Relaxed structures: TiSi

The crystal structure of TiSi was changed from Pnma to Amm2, zinc blende or Cmmm. The composition was held, and the atoms and the lattice relaxed within each structure's symmetry.

TiSi (F-43m), unstable to distortion according to a learned potential, relaxed in LDA (VASP):
{"group": "F-43m", "cell": {"a": 5.667}, "sites": [["Si", "4d", 0.25, 0.25, 0.75], ["Ti", "4a", 0, 0, 0]]}
